Relaxed structures: MgV5O12

A uniaxial stress strained MgV5O12 along [100]. Positive strain is tensile. Indices refer to the conventional cell of the ordered crystal (C2). The atoms and the rest of the lattice relaxed, so that the only stress is the imposed one.

MgV5O12 (C2), spin-polarized, unstable to distortion according to a learned potential, relaxed in HSE06:
{"group": "C2", "cell": {"a": 9.999, "b": 9.033, "c": 5.779, "beta": 110.64}, "sites": [["Mg", "2b", 0, 0.0058, 0.5], ["O", "4c", 0.1173, 0.8429, 0.3839], ["O", "4c", 0.1184, 0.9943, 0.8935], ["O", "4c", 0.1387, 0.4261, 0.6947], ["O", "4c", 0.1416, 0.4035, 0.197], ["O", "4c", 0.1422, 0.6734, 0.9753], ["O", "4c", 0.1497, 0.1571, 0.4831], ["V", "2a", 0, 0.8288, 0], ["V", "4c", 0.2025, 0.5042, 0.9918], ["V", "4c", 0.2039, 0.3273, 0.4947]]}

MgV5O12 (C2), spin-polarized, unstable to distortion according to a learned potential, relaxed in HSE12s:
{"group": "C2", "cell": {"a": 9.976, "b": 9.013, "c": 5.766, "beta": 110.82}, "sites": [["Mg", "2b", 0, 0.0059, 0.5], ["O", "4c", 0.1192, 0.8421, 0.3891], ["O", "4c", 0.1196, 0.9945, 0.8898], ["O", "4c", 0.1396, 0.4233, 0.6986], ["O", "4c", 0.1405, 0.4068, 0.1992], ["O", "4c", 0.1446, 0.6726, 0.9727], ["O", "4c", 0.1488, 0.1578, 0.4788], ["V", "2a", 0, 0.8294, 0], ["V", "4c", 0.2024, 0.5039, 0.9935], ["V", "4c", 0.203, 0.3275, 0.4945]]}

MgV5O12 (C2), -2% uniaxial strain along [100], spin-polarized, relaxed in HSE06:
{"group": "C2", "cell": {"a": 9.797, "b": 9.109, "c": 5.784, "beta": 110.11}, "sites": [["Mg", "2b", 0, 0.0062, 0.5], ["O", "4c", 0.1163, 0.8435, 0.3834], ["O", "4c", 0.1175, 0.9941, 0.894], ["O", "4c", 0.1361, 0.4235, 0.6974], ["O", "4c", 0.1397, 0.4058, 0.2002], ["O", "4c", 0.1418, 0.6727, 0.9735], ["O", "4c", 0.1496, 0.1577, 0.4813], ["V", "2a", 0, 0.8286, 0], ["V", "4c", 0.2008, 0.5039, 0.9915], ["V", "4c", 0.2024, 0.3275, 0.4948]]}

MgV5O12 (C2), -2% uniaxial strain along [100], spin-polarized, relaxed in PBEsol:
{"group": "C2", "cell": {"a": 9.741, "b": 8.981, "c": 5.735, "beta": 109.67}, "sites": [["Mg", "2b", 0, 0.0023, 0.5], ["O", "4c", 0.1106, 0.8446, 0.3633], ["O", "4c", 0.1133, 0.9915, 0.9041], ["O", "4c", 0.1325, 0.429, 0.6938], ["O", "4c", 0.1343, 0.6824, 0.9757], ["O", "4c", 0.1412, 0.3997, 0.1982], ["O", "4c", 0.1537, 0.1504, 0.4972], ["V", "2a", 0, 0.8296, 0], ["V", "4c", 0.2002, 0.5068, 0.9917], ["V", "4c", 0.2037, 0.3256, 0.4994]]}

MgV5O12 (C2), -2% uniaxial strain along [100], spin-polarized, relaxed in r2SCAN:
{"group": "C2", "cell": {"a": 9.753, "b": 9.023, "c": 5.755, "beta": 109.9}, "sites": [["Mg", "2b", 0, 0.0038, 0.5], ["O", "4c", 0.1125, 0.8438, 0.373], ["O", "4c", 0.1146, 0.9938, 0.8994], ["O", "4c", 0.133, 0.4256, 0.6935], ["O", "4c", 0.1372, 0.68, 0.9741], ["O", "4c", 0.1393, 0.4026, 0.1974], ["O", "4c", 0.1522, 0.1515, 0.4876], ["V", "2a", 0, 0.8304, 0], ["V", "4c", 0.1998, 0.5062, 0.9898], ["V", "4c", 0.2029, 0.3255, 0.4958]]}

MgV5O12 (C2), -2% uniaxial strain along [100], spin-polarized, relaxed in HSE12s:
{"group": "C2", "cell": {"a": 9.773, "b": 9.091, "c": 5.768, "beta": 110.31}, "sites": [["Mg", "2b", 0, 0.0065, 0.5], ["O", "4c", 0.1182, 0.8429, 0.389], ["O", "4c", 0.1189, 0.9943, 0.8902], ["O", "4c", 0.1372, 0.4208, 0.7007], ["O", "4c", 0.1382, 0.4089, 0.2017], ["O", "4c", 0.1438, 0.6716, 0.9703], ["O", "4c", 0.1487, 0.1585, 0.4771], ["V", "2a", 0, 0.829, 0], ["V", "4c", 0.2005, 0.5036, 0.9928], ["V", "4c", 0.2014, 0.3276, 0.4941]]}

MgV5O12 (C2), -1% uniaxial strain along [100], spin-polarized, relaxed in HSE06:
{"group": "C2", "cell": {"a": 9.897, "b": 9.071, "c": 5.781, "beta": 110.36}, "sites": [["Mg", "2b", 0, 0.006, 0.5], ["O", "4c", 0.1168, 0.8433, 0.3835], ["O", "4c", 0.118, 0.9942, 0.8938], ["O", "4c", 0.1373, 0.4247, 0.6961], ["O", "4c", 0.1406, 0.4047, 0.1987], ["O", "4c", 0.142, 0.673, 0.9744], ["O", "4c", 0.1496, 0.1574, 0.4822], ["V", "2a", 0, 0.8287, 0], ["V", "4c", 0.2016, 0.5041, 0.9917], ["V", "4c", 0.2032, 0.3274, 0.4948]]}

MgV5O12 (C2), -1% uniaxial strain along [100], spin-polarized, relaxed in PBEsol:
{"group": "C2", "cell": {"a": 9.84, "b": 8.941, "c": 5.729, "beta": 109.93}, "sites": [["Mg", "2b", 0, 0.0024, 0.5], ["O", "4c", 0.1109, 0.8445, 0.3637], ["O", "4c", 0.1134, 0.9917, 0.9044], ["O", "4c", 0.1338, 0.6824, 0.9763], ["O", "4c", 0.1339, 0.4306, 0.6922], ["O", "4c", 0.1423, 0.398, 0.1963], ["O", "4c", 0.154, 0.1501, 0.4994], ["V", "2a", 0, 0.8297, 0], ["V", "4c", 0.2012, 0.507, 0.9919], ["V", "4c", 0.2047, 0.3256, 0.4995]]}

MgV5O12 (C2), -1% uniaxial strain along [100], spin-polarized, relaxed in r2SCAN:
{"group": "C2", "cell": {"a": 9.853, "b": 8.984, "c": 5.752, "beta": 110.18}, "sites": [["Mg", "2b", 0, 0.0037, 0.5], ["O", "4c", 0.1129, 0.8437, 0.3732], ["O", "4c", 0.1149, 0.994, 0.8996], ["O", "4c", 0.1342, 0.4272, 0.6919], ["O", "4c", 0.1369, 0.68, 0.975], ["O", "4c", 0.1403, 0.401, 0.1956], ["O", "4c", 0.1523, 0.1513, 0.4894], ["V", "2a", 0, 0.8306, 0], ["V", "4c", 0.2007, 0.5063, 0.9901], ["V", "4c", 0.2038, 0.3254, 0.4959]]}

MgV5O12 (C2), -1% uniaxial strain along [100], spin-polarized, relaxed in HSE12s:
{"group": "C2", "cell": {"a": 9.873, "b": 9.053, "c": 5.766, "beta": 110.54}, "sites": [["Mg", "2b", 0, 0.0062, 0.5], ["O", "4c", 0.1188, 0.8426, 0.3891], ["O", "4c", 0.1194, 0.9943, 0.8899], ["O", "4c", 0.1383, 0.422, 0.6997], ["O", "4c", 0.1391, 0.4079, 0.2005], ["O", "4c", 0.1442, 0.6721, 0.9715], ["O", "4c", 0.1488, 0.1582, 0.478], ["V", "2a", 0, 0.8292, 0], ["V", "4c", 0.2014, 0.5037, 0.9932], ["V", "4c", 0.2022, 0.3275, 0.4944]]}

MgV5O12 (C2), +1% uniaxial strain along [100], spin-polarized, relaxed in HSE06:
{"group": "C2", "cell": {"a": 10.097, "b": 8.998, "c": 5.776, "beta": 110.93}, "sites": [["Mg", "2b", 0, 0.0057, 0.5], ["O", "4c", 0.1176, 0.8425, 0.384], ["O", "4c", 0.1186, 0.9945, 0.8933], ["O", "4c", 0.1399, 0.4276, 0.6926], ["O", "4c", 0.1425, 0.6737, 0.976], ["O", "4c", 0.1428, 0.402, 0.1948], ["O", "4c", 0.1498, 0.1568, 0.4838], ["V", "2a", 0, 0.8289, 0], ["V", "4c", 0.2035, 0.5044, 0.9914], ["V", "4c", 0.2048, 0.3272, 0.4942]]}

MgV5O12 (C2), +1% uniaxial strain along [100], spin-polarized, relaxed in PBEsol:
{"group": "C2", "cell": {"a": 10.039, "b": 8.858, "c": 5.716, "beta": 110.52}, "sites": [["Mg", "2b", 0, 0.0029, 0.5], ["O", "4c", 0.111, 0.8441, 0.365], ["O", "4c", 0.1134, 0.9926, 0.9049], ["O", "4c", 0.1327, 0.6823, 0.9774], ["O", "4c", 0.1373, 0.4343, 0.6872], ["O", "4c", 0.1451, 0.394, 0.1908], ["O", "4c", 0.1548, 0.1495, 0.5032], ["V", "2a", 0, 0.8297, 0], ["V", "4c", 0.2036, 0.5075, 0.9913], ["V", "4c", 0.2071, 0.3254, 0.4985]]}

MgV5O12 (C2), +1% uniaxial strain along [100], spin-polarized, relaxed in r2SCAN:
{"group": "C2", "cell": {"a": 10.052, "b": 8.904, "c": 5.742, "beta": 110.76}, "sites": [["Mg", "2b", 0, 0.0039, 0.5], ["O", "4c", 0.1132, 0.8431, 0.3742], ["O", "4c", 0.1152, 0.9947, 0.9002], ["O", "4c", 0.1366, 0.6803, 0.9767], ["O", "4c", 0.1371, 0.4309, 0.6867], ["O", "4c", 0.1429, 0.3972, 0.1902], ["O", "4c", 0.1529, 0.1506, 0.4922], ["V", "2a", 0, 0.8307, 0], ["V", "4c", 0.2029, 0.5067, 0.9892], ["V", "4c", 0.2059, 0.3252, 0.4948]]}

MgV5O12 (C2), +1% uniaxial strain along [100], spin-polarized, relaxed in HSE12s:
{"group": "C2", "cell": {"a": 10.072, "b": 8.978, "c": 5.762, "beta": 111.04}, "sites": [["Mg", "2b", 0, 0.0058, 0.5], ["O", "4c", 0.1196, 0.8416, 0.3894], ["O", "4c", 0.1199, 0.9945, 0.8894], ["O", "4c", 0.141, 0.4248, 0.6966], ["O", "4c", 0.1415, 0.4055, 0.197], ["O", "4c", 0.1451, 0.673, 0.9736], ["O", "4c", 0.149, 0.1575, 0.4795], ["V", "2a", 0, 0.8294, 0], ["V", "4c", 0.2034, 0.5041, 0.9933], ["V", "4c", 0.2039, 0.3273, 0.494]]}

MgV5O12 (C2), +2% uniaxial strain along [100], spin-polarized, relaxed in HSE06:
{"group": "C2", "cell": {"a": 10.197, "b": 8.96, "c": 5.774, "beta": 111.23}, "sites": [["Mg", "2b", 0, 0.0058, 0.5], ["O", "4c", 0.1179, 0.8419, 0.3845], ["O", "4c", 0.1188, 0.9948, 0.8932], ["O", "4c", 0.1415, 0.4293, 0.6901], ["O", "4c", 0.1428, 0.6739, 0.9767], ["O", "4c", 0.1441, 0.4005, 0.1921], ["O", "4c", 0.1499, 0.1566, 0.4845], ["V", "2a", 0, 0.8289, 0], ["V", "4c", 0.2045, 0.5046, 0.9908], ["V", "4c", 0.2057, 0.3271, 0.4934]]}

MgV5O12 (C2), +2% uniaxial strain along [100], spin-polarized, relaxed in PBEsol:
{"group": "C2", "cell": {"a": 10.139, "b": 8.815, "c": 5.709, "beta": 110.85}, "sites": [["Mg", "2b", 0, 0.0033, 0.5], ["O", "4c", 0.1109, 0.8437, 0.3659], ["O", "4c", 0.1133, 0.9932, 0.9053], ["O", "4c", 0.1323, 0.6822, 0.9778], ["O", "4c", 0.1392, 0.4365, 0.6836], ["O", "4c", 0.1468, 0.3916, 0.187], ["O", "4c", 0.1552, 0.1492, 0.5048], ["V", "2a", 0, 0.8296, 0], ["V", "4c", 0.2049, 0.5079, 0.9903], ["V", "4c", 0.2083, 0.3252, 0.4972]]}

MgV5O12 (C2), +2% uniaxial strain along [100], spin-polarized, relaxed in r2SCAN:
{"group": "C2", "cell": {"a": 10.152, "b": 8.862, "c": 5.737, "beta": 111.1}, "sites": [["Mg", "2b", 0, 0.004, 0.5], ["O", "4c", 0.1133, 0.8427, 0.3749], ["O", "4c", 0.1152, 0.9952, 0.9005], ["O", "4c", 0.1364, 0.6803, 0.9773], ["O", "4c", 0.1388, 0.4331, 0.6834], ["O", "4c", 0.1445, 0.3949, 0.1867], ["O", "4c", 0.1531, 0.1503, 0.4936], ["V", "2a", 0, 0.8308, 0], ["V", "4c", 0.2039, 0.507, 0.9882], ["V", "4c", 0.207, 0.3251, 0.4936]]}

MgV5O12 (C2), +2% uniaxial strain along [100], spin-polarized, relaxed in HSE12s:
{"group": "C2", "cell": {"a": 10.172, "b": 8.938, "c": 5.76, "beta": 111.32}, "sites": [["Mg", "2b", 0, 0.0058, 0.5], ["O", "4c", 0.1198, 0.841, 0.3897], ["O", "4c", 0.12, 0.9948, 0.8893], ["O", "4c", 0.1426, 0.4265, 0.6944], ["O", "4c", 0.1429, 0.404, 0.1946], ["O", "4c", 0.1455, 0.6734, 0.9746], ["O", "4c", 0.1492, 0.1572, 0.4801], ["V", "2a", 0, 0.8294, 0], ["V", "4c", 0.2045, 0.5043, 0.9928], ["V", "4c", 0.2049, 0.3271, 0.4933]]}

MgV5O12 (C2), +2% uniaxial strain along [100], other dimensions held, spin-polarized, relaxed in HSE06:
{"group": "C2", "cell": {"a": 10.197, "b": 9.035, "c": 5.793, "beta": 111.01}, "sites": [["Mg", "2b", 0, 0.0066, 0.5], ["O", "4c", 0.1186, 0.8432, 0.3833], ["O", "4c", 0.1193, 0.9932, 0.8918], ["O", "4c", 0.1417, 0.4283, 0.6944], ["O", "4c", 0.1429, 0.6721, 0.978], ["O", "4c", 0.1444, 0.4018, 0.1962], ["O", "4c", 0.1495, 0.1585, 0.4854], ["V", "2a", 0, 0.8277, 0], ["V", "4c", 0.2043, 0.5039, 0.9932], ["V", "4c", 0.2054, 0.3278, 0.4957]]}

MgV5O12 (C2), +2% uniaxial strain along [100], other dimensions held, spin-polarized, relaxed in PBEsol:
{"group": "C2", "cell": {"a": 10.139, "b": 8.9, "c": 5.736, "beta": 110.59}, "sites": [["Mg", "2b", 0, 0.0035, 0.5], ["O", "4c", 0.1116, 0.845, 0.3634], ["O", "4c", 0.114, 0.9907, 0.9036], ["O", "4c", 0.1323, 0.6807, 0.9791], ["O", "4c", 0.1394, 0.4347, 0.6901], ["O", "4c", 0.1473, 0.3944, 0.1939], ["O", "4c", 0.1541, 0.1514, 0.505], ["V", "2a", 0, 0.8281, 0], ["V", "4c", 0.2046, 0.5073, 0.9939], ["V", "4c", 0.2078, 0.3259, 0.501]]}

MgV5O12 (C2), +2% uniaxial strain along [100], other dimensions held, spin-polarized, relaxed in r2SCAN:
{"group": "C2", "cell": {"a": 10.152, "b": 8.943, "c": 5.76, "beta": 110.82}, "sites": [["Mg", "2b", 0, 0.0046, 0.5], ["O", "4c", 0.114, 0.8441, 0.373], ["O", "4c", 0.1159, 0.993, 0.8989], ["O", "4c", 0.1367, 0.6785, 0.9783], ["O", "4c", 0.1389, 0.4315, 0.6887], ["O", "4c", 0.1447, 0.3971, 0.1923], ["O", "4c", 0.1524, 0.1525, 0.494], ["V", "2a", 0, 0.8295, 0], ["V", "4c", 0.2038, 0.5064, 0.991], ["V", "4c", 0.2066, 0.3258, 0.4965]]}

MgV5O12 (C2), +2% uniaxial strain along [100], other dimensions held, spin-polarized, relaxed in HSE12s:
{"group": "C2", "cell": {"a": 10.172, "b": 9.013, "c": 5.779, "beta": 111.16}, "sites": [["Mg", "2b", 0, 0.0068, 0.5], ["O", "4c", 0.1204, 0.9933, 0.8881], ["O", "4c", 0.1204, 0.8423, 0.3884], ["O", "4c", 0.1428, 0.4257, 0.698], ["O", "4c", 0.1431, 0.405, 0.1982], ["O", "4c", 0.1455, 0.6715, 0.9759], ["O", "4c", 0.1488, 0.1593, 0.4813], ["V", "2a", 0, 0.8283, 0], ["V", "4c", 0.2042, 0.5036, 0.995], ["V", "4c", 0.2045, 0.3279, 0.4955]]}
